Relaxed structures: Au3Sn

In Au3Sn, a fraction x of the Au atoms was replaced by Ag. Every composition used one cell of 8 atoms with 6 of these sites, and the atoms and the lattice relaxed.

Au3Sn (Cmcm), unstable to distortion according to a learned potential, relaxed in PBEsol:
{"group": "Cmcm", "cell": {"a": 3.493, "b": 10.613, "c": 8.435}, "sites": [["Au", "4c", 0, 0.1938, 0.75], ["Au", "8f", 0, 0.3679, 0.5007], ["Sn", "4c", 0, 0.0621, 0.25]]}

AgAu2Sn (Cmc21), relaxed in PBEsol:
{"group": "Cmc2_1", "cell": {"a": 3.218, "b": 10.644, "c": 8.926}, "sites": [["Ag", "4a", 0, 0.3664, 0.0073], ["Au", "4a", 0, 0.2106, 0.753], ["Au", "4a", 0, 0.3681, 0.4965], ["Sn", "4a", 0, 0.0483, 0.2433]]}

AgAu2Sn (Cmc21), relaxed in HSE06:
{"group": "Cmc2_1", "cell": {"a": 3.201, "b": 10.893, "c": 9.065}, "sites": [["Ag", "4a", 0, 0.3666, 0.007], ["Au", "4a", 0, 0.2122, 0.7538], ["Au", "4a", 0, 0.3678, 0.4975], ["Sn", "4a", 0, 0.0444, 0.2416]]}

AgAu2Sn (Cmc21), relaxed in HSE12s (doubtful: it relaxed to a cell whose proportions differ from the given one's by over 8%):
{"group": "Cmc2_1", "cell": {"a": 3.175, "b": 10.903, "c": 9.134}, "sites": [["Ag", "4a", 0, 0.3666, 0.0074], ["Au", "4a", 0, 0.2132, 0.7543], ["Au", "4a", 0, 0.3674, 0.4974], ["Sn", "4a", 0, 0.0437, 0.241]]}

Ag2AuSn (Cmcm), relaxed in PBEsol:
{"group": "Cmcm", "cell": {"a": 3.064, "b": 10.784, "c": 9.095}, "sites": [["Ag", "8f", 0, 0.368, 0.0135], ["Au", "4c", 0, 0.2306, 0.75], ["Sn", "4c", 0, 0.0319, 0.25]]}

Ag2AuSn (Cmcm), relaxed in HSE06:
{"group": "Cmcm", "cell": {"a": 3.116, "b": 10.742, "c": 9.355}, "sites": [["Ag", "8f", 0, 0.3672, 0.0199], ["Au", "4c", 0, 0.2418, 0.75], ["Sn", "4c", 0, 0.0262, 0.25]]}

Ag2AuSn (Cmcm), relaxed in HSE12s:
{"group": "Cmcm", "cell": {"a": 3.115, "b": 10.752, "c": 9.384}, "sites": [["Ag", "8f", 0, 0.3672, 0.0199], ["Au", "4c", 0, 0.2421, 0.75], ["Sn", "4c", 0, 0.0259, 0.25]]}

Ag5AuSn2 (Amm2), relaxed in r2SCAN:
{"group": "Amm2", "cell": {"a": 9.273, "b": 3.044, "c": 10.942}, "sites": [["Ag", "2b", 0.5, 0, 0.2387], ["Ag", "4c", 0.2359, 0, 0.3658], ["Ag", "4c", 0.2659, 0, 0.6315], ["Au", "2a", 0, 0, 0.7638], ["Sn", "2a", 0, 0, 0.0264], ["Sn", "2b", 0.5, 0, 0.9765]]}

Ag5AuSn2 (Amm2), relaxed in PBEsol:
{"group": "Amm2", "cell": {"a": 9.143, "b": 3.022, "c": 10.797}, "sites": [["Ag", "2b", 0.5, 0, 0.2407], ["Ag", "4c", 0.234, 0, 0.3667], ["Ag", "4c", 0.2678, 0, 0.6315], ["Au", "2a", 0, 0, 0.7608], ["Sn", "2a", 0, 0, 0.0252], ["Sn", "2b", 0.5, 0, 0.9769]]}

Ag5AuSn2 (Amm2), relaxed in HSE06:
{"group": "Amm2", "cell": {"a": 9.349, "b": 3.095, "c": 10.8}, "sites": [["Ag", "2b", 0.5, 0, 0.2457], ["Ag", "4c", 0.2303, 0, 0.3662], ["Ag", "4c", 0.2703, 0, 0.6318], ["Au", "2a", 0, 0, 0.7557], ["Sn", "2a", 0, 0, 0.0231], ["Sn", "2b", 0.5, 0, 0.9796]]}

Ag5AuSn2 (Amm2), relaxed in HSE12s:
{"group": "Amm2", "cell": {"a": 9.367, "b": 3.095, "c": 10.834}, "sites": [["Ag", "2b", 0.5, 0, 0.2454], ["Ag", "4c", 0.2305, 0, 0.3662], ["Ag", "4c", 0.2698, 0, 0.6316], ["Au", "2a", 0, 0, 0.7561], ["Sn", "2a", 0, 0, 0.0232], ["Sn", "2b", 0.5, 0, 0.9796]]}

Ag3Sn (Cmcm), relaxed in r2SCAN:
{"group": "Cmcm", "cell": {"a": 3.011, "b": 11.003, "c": 9.276}, "sites": [["Ag", "4c", 0, 0.2453, 0.75], ["Ag", "8f", 0, 0.3666, 0.0179], ["Sn", "4c", 0, 0.0181, 0.25]]}

Ag3Sn (Cmcm), relaxed in PBEsol:
{"group": "Cmcm", "cell": {"a": 2.99, "b": 10.851, "c": 9.147}, "sites": [["Ag", "4c", 0, 0.2447, 0.75], ["Ag", "8f", 0, 0.3672, 0.0183], ["Sn", "4c", 0, 0.0195, 0.25]]}

Ag3Sn (Cmcm), relaxed in HSE06:
{"group": "Cmcm", "cell": {"a": 3.072, "b": 10.997, "c": 9.261}, "sites": [["Ag", "4c", 0, 0.2456, 0.75], ["Ag", "8f", 0, 0.3673, 0.0193], ["Sn", "4c", 0, 0.0193, 0.25]]}

Ag3Sn (Cmcm), relaxed in HSE12s:
{"group": "Cmcm", "cell": {"a": 3.075, "b": 11.024, "c": 9.286}, "sites": [["Ag", "4c", 0, 0.2456, 0.75], ["Ag", "8f", 0, 0.3674, 0.0191], ["Sn", "4c", 0, 0.0191, 0.25]]}
